Relaxed structures: Nb4Se3S5

The S and Se atoms of Nb4Se3S5 were arranged in different patterns on the sites that they share. All patterns used one cell of 12 atoms with 8 of these sites, and the atoms and the lattice relaxed.

Nb4Se3S5 (Cm), Cm order with 58% unlike pairs, relaxed in r2SCAN+D3(BJ):
{"group": "Cm", "cell": {"a": 11.815, "b": 6.824, "c": 6.064, "beta": 90.71}, "sites": [["Nb", "2a", 0.0002, 0.5, 0.0019], ["Nb", "2a", 0.4978, 0.5, 0.0035], ["Nb", "4b", 0.2511, 0.2531, 0.0027], ["S", "2a", 0.3347, 0.5, 0.2539], ["S", "4b", 0.0849, 0.2497, 0.2482], ["S", "4b", 0.4154, 0.2498, 0.7547], ["Se", "2a", 0.1645, 0, 0.7276], ["Se", "2a", 0.1648, 0.5, 0.7219], ["Se", "2a", 0.3351, 0, 0.2802]]}

Nb4Se3S5 (Cm), Cm order with 58% unlike pairs, relaxed in rVV10:
{"group": "Cm", "cell": {"a": 11.958, "b": 6.905, "c": 6.112, "beta": 90.82}, "sites": [["Nb", "2a", 0.0003, 0.5, 0.0017], ["Nb", "2a", 0.4976, 0.5, 0.0039], ["Nb", "4b", 0.2513, 0.2533, 0.003], ["S", "2a", 0.3349, 0.5, 0.2564], ["S", "4b", 0.0851, 0.2496, 0.25], ["S", "4b", 0.4152, 0.2498, 0.7529], ["Se", "2a", 0.1641, 0, 0.7242], ["Se", "2a", 0.1645, 0.5, 0.7179], ["Se", "2a", 0.3355, 0, 0.284]]}

Nb4Se3S5 (P3m1), relaxed in r2SCAN+D3(BJ):
{"group": "P3m1", "cell": {"a": 6.827, "c": 6.041}, "sites": [["Nb", "1c", "2/3", "1/3", 0.9978], ["Nb", "3d", 0.1688, 0.3376, 0.9981], ["S", "1a", 0, 0, 0.2416], ["S", "1b", "1/3", "2/3", 0.7468], ["S", "3d", 0.5003, 0.0006, 0.2469], ["Se", "3d", 0.3325, 0.1662, 0.7192]]}

Nb4Se3S5 (P3m1), relaxed in rVV10:
{"group": "P3m1", "cell": {"a": 6.91, "c": 6.093}, "sites": [["Nb", "1c", "2/3", "1/3", 0.0014], ["Nb", "3d", 0.169, 0.338, 0.0014], ["S", "1a", 0, 0, 0.7569], ["S", "1b", "1/3", "2/3", 0.2548], ["S", "3d", 0.5003, 0.0007, 0.7509], ["Se", "3d", 0.3324, 0.1662, 0.2839]]}

Nb4Se3S5 (Cm), Cm order with 50% unlike pairs, relaxed in r2SCAN+D3(BJ):
{"group": "Cm", "cell": {"a": 11.817, "b": 6.834, "c": 6.063, "beta": 90.29}, "sites": [["Nb", "2a", 0.4946, 0, 0.9925], ["Nb", "2a", 0.4964, 0.5, 0.9943], ["Nb", "4b", 0.2519, 0.2466, 0.9918], ["S", "2a", 0.1657, 0, 0.238], ["S", "2a", 0.3308, 0.5, 0.7448], ["S", "2a", 0.3311, 0, 0.7389], ["S", "4b", 0.4165, 0.2502, 0.2434], ["Se", "2a", 0.1664, 0.5, 0.2644], ["Se", "4b", 0.0815, 0.2496, 0.7177]]}

Nb4Se3S5 (Cm), Cm order with 50% unlike pairs, relaxed in rVV10:
{"group": "Cm", "cell": {"a": 11.961, "b": 6.916, "c": 6.115, "beta": 90.36}, "sites": [["Nb", "2a", 0.4942, 0, 0.9927], ["Nb", "2a", 0.4961, 0.5, 0.9951], ["Nb", "4b", 0.2522, 0.2463, 0.9917], ["S", "2a", 0.1658, 0, 0.2396], ["S", "2a", 0.3306, 0.5, 0.7433], ["S", "2a", 0.3309, 0, 0.7366], ["S", "4b", 0.4167, 0.2502, 0.2456], ["Se", "2a", 0.1667, 0.5, 0.2674], ["Se", "4b", 0.0813, 0.2494, 0.7147]]}
